Relaxed structures: GeO2

The crystal structure of GeO2 was changed from P63/mmc to P41212 or P6222. The composition was held, and the atoms and the lattice relaxed within each structure's symmetry.

GeO2 (P63/mmc), unstable to distortion according to a learned potential, relaxed in LDA (CP2K):
{"group": "P6_3/mmc", "cell": {"a": 5.528, "c": 9.022}, "sites": [["Ge", "4f", "1/3", "2/3", 0.0624], ["O", "2c", "1/3", "2/3", 0.25], ["O", "6g", 0, 0.5, 0]]}
